Relaxed structures: Hf4GaAsN2

Films of Hf4GaAsN2 with (11-20) faces were cut to different thicknesses. Each has the bulk's composition, and bare surfaces. Indices refer to the conventional cell of the ordered crystal (P-6m2). The in-plane lattice was held at the bulk's, and all atoms relaxed.

The (11-20) surface of Hf4GaAsN2 (P-6m2), 4.9 Å film, relaxed in r2SCAN:
24
Lattice="12.9417 0 0 0 5.7325 0 0 0 16.2782" pbc="T T F"
As 6.471 1.168 6.031
Hf 4.514 2.988 6.496
Hf 8.427 2.988 6.496
Hf 2.349 0.851 6.64
Hf 10.592 0.851 6.64
Ga 0 2.382 6.737
N 3.435 4.782 6.658
N 9.507 4.782 6.658
Hf 4.801 0.121 8.139
Hf 8.141 0.121 8.139
N 3.504 2.008 8.139
N 9.438 2.008 8.139
As 6.471 3.784 8.139
Hf 2.132 3.86 8.139
Hf 10.81 3.86 8.139
Ga 0 5.714 8.139
Ga 0 2.382 9.541
Hf 2.349 0.851 9.638
Hf 10.592 0.851 9.638
N 3.435 4.782 9.62
N 9.507 4.782 9.62
Hf 4.514 2.988 9.782
Hf 8.427 2.988 9.782
As 6.471 1.168 10.248

The (11-20) surface of Hf4GaAsN2 (P-6m2), 4.9 Å film, relaxed in PBEsol:
24
Lattice="12.9347 0 0 0 5.6781 0 0 0 16.2782" pbc="T T F"
As 6.467 1.149 6.068
Hf 4.52 2.957 6.529
Hf 8.415 2.957 6.529
N 3.431 4.742 6.648
N 9.503 4.742 6.648
Hf 2.34 0.841 6.656
Hf 10.594 0.841 6.656
Ga 0 2.405 6.744
Hf 4.793 0.12 8.139
Hf 8.142 0.12 8.139
N 3.484 1.969 8.139
N 9.451 1.969 8.139
As 6.467 3.74 8.139
Hf 2.157 3.815 8.139
Hf 10.777 3.815 8.139
Ga 0 5.644 8.139
Ga 0 2.405 9.534
Hf 2.34 0.841 9.622
Hf 10.594 0.841 9.622
N 3.431 4.742 9.63
N 9.503 4.742 9.63
Hf 4.52 2.957 9.75
Hf 8.415 2.957 9.75
As 6.467 1.149 10.21

The (11-20) surface of Hf4GaAsN2 (P-6m2), 6.6 Å film, relaxed in r2SCAN:
32
Lattice="12.9417 0 0 0 5.7325 0 0 0 17.9173" pbc="T T F"
As 6.471 1.188 6.05
Hf 4.464 2.969 6.469
Hf 8.478 2.969 6.469
Hf 2.283 0.829 6.591
Hf 10.659 0.829 6.591
N 3.398 4.779 6.653
N 9.543 4.779 6.653
Ga 0 2.409 7.184
Ga 0 5.591 7.914
As 6.471 3.82 7.999
Hf 4.717 0.082 8.079
Hf 8.225 0.082 8.079
N 3.495 1.988 8.106
N 9.447 1.988 8.106
Hf 2.196 3.868 8.23
Hf 10.746 3.868 8.23
Hf 2.196 1.002 9.687
Hf 10.746 1.002 9.687
Hf 4.717 2.949 9.838
Hf 8.225 2.949 9.838
N 3.495 4.854 9.812
N 9.447 4.854 9.812
As 6.471 0.954 9.919
Ga 0 2.725 10.003
Ga 0 5.275 10.733
N 3.398 1.913 11.265
N 9.543 1.913 11.265
Hf 2.283 3.695 11.327
Hf 10.659 3.695 11.327
Hf 4.464 0.102 11.448
Hf 8.478 0.102 11.448
As 6.471 4.054 11.867

The (11-20) surface of Hf4GaAsN2 (P-6m2), 6.6 Å film, relaxed in PBEsol:
32
Lattice="12.9347 0 0 0 5.6781 0 0 0 17.9173" pbc="T T F"
As 6.467 1.187 6.174
Hf 4.46 2.948 6.511
Hf 8.474 2.948 6.511
Hf 2.279 0.828 6.616
Hf 10.655 0.828 6.616
N 3.375 4.733 6.651
N 9.559 4.733 6.651
Ga 0 2.418 7.14
As 6.467 3.778 8.013
Ga 0 5.55 7.95
Hf 4.687 0.073 8.101
Hf 8.247 0.073 8.101
N 3.454 1.954 8.114
N 9.481 1.954 8.114
Hf 2.192 3.816 8.223
Hf 10.743 3.816 8.223
Hf 2.192 0.977 9.694
Hf 10.743 0.977 9.694
Hf 4.687 2.912 9.816
Hf 8.247 2.912 9.816
N 3.454 4.793 9.804
N 9.481 4.793 9.804
As 6.467 0.939 9.905
Ga 0 2.711 9.967
Ga 0 5.257 10.777
N 3.375 1.894 11.267
N 9.559 1.894 11.267
Hf 2.279 3.668 11.301
Hf 10.655 3.668 11.301
Hf 4.46 0.109 11.406
Hf 8.474 0.109 11.406
As 6.467 4.026 11.743

The (11-20) surface of Hf4GaAsN2 (P-6m2), 8.2 Å film, relaxed in r2SCAN:
40
Lattice="12.9417 0 0 0 5.7325 0 0 0 19.5564" pbc="T T F"
As 6.471 1.166 6.014
Hf 4.463 2.941 6.462
Hf 8.479 2.941 6.462
Hf 2.243 0.833 6.634
Hf 10.699 0.833 6.634
N 3.394 4.77 6.633
N 9.547 4.77 6.633
Ga 0 2.449 7.011
Hf 4.728 0.069 8.003
Hf 8.214 0.069 8.003
As 6.471 3.784 7.984
Ga 0 5.621 8.05
N 3.439 1.936 8.112
N 9.503 1.936 8.112
Hf 2.191 3.84 8.154
Hf 10.751 3.84 8.154
Hf 2.195 0.963 9.778
As 6.471 0.997 9.778
Hf 10.747 0.963 9.778
Hf 4.616 2.898 9.778
Hf 8.326 2.898 9.778
Ga 0 3.113 9.778
N 3.466 4.832 9.778
N 9.476 4.832 9.778
N 3.439 1.936 11.445
N 9.503 1.936 11.445
Hf 2.191 3.84 11.402
Hf 10.751 3.84 11.402
Ga 0 5.621 11.507
Hf 4.728 0.069 11.553
Hf 8.214 0.069 11.553
As 6.471 3.784 11.572
Ga 0 2.449 12.545
Hf 2.243 0.833 12.922
Hf 10.699 0.833 12.922
N 3.394 4.77 12.923
N 9.547 4.77 12.923
Hf 4.463 2.941 13.095
Hf 8.479 2.941 13.095
As 6.471 1.166 13.543

The (11-20) surface of Hf4GaAsN2 (P-6m2), 8.2 Å film, relaxed in PBEsol:
40
Lattice="12.9347 0 0 0 5.6781 0 0 0 19.5564" pbc="T T F"
As 6.467 1.177 6.117
Hf 4.462 2.928 6.516
Hf 8.473 2.928 6.516
N 3.374 4.728 6.636
N 9.56 4.728 6.636
Hf 2.232 0.821 6.656
Hf 10.703 0.821 6.656
Ga 0 2.484 6.955
As 6.467 3.737 8.029
Hf 4.695 0.06 8.054
Hf 8.24 0.06 8.054
N 3.409 1.908 8.118
N 9.526 1.908 8.118
Ga 0 5.581 8.076
Hf 2.186 3.797 8.169
Hf 10.749 3.797 8.169
Hf 2.192 0.953 9.778
As 6.467 0.985 9.778
Hf 10.743 0.953 9.778
Hf 4.59 2.861 9.778
Hf 8.344 2.861 9.778
Ga 0 3.002 9.778
N 3.431 4.777 9.778
N 9.504 4.777 9.778
N 3.409 1.908 11.439
N 9.526 1.908 11.439
Hf 2.186 3.797 11.387
Hf 10.749 3.797 11.387
Hf 4.695 0.06 11.503
Hf 8.24 0.06 11.503
As 6.467 3.737 11.528
Ga 0 5.581 11.48
Ga 0 2.484 12.601
Hf 2.232 0.821 12.9
Hf 10.703 0.821 12.9
N 3.374 4.728 12.921
N 9.56 4.728 12.921
Hf 4.462 2.928 13.041
Hf 8.473 2.928 13.041
As 6.467 1.177 13.439
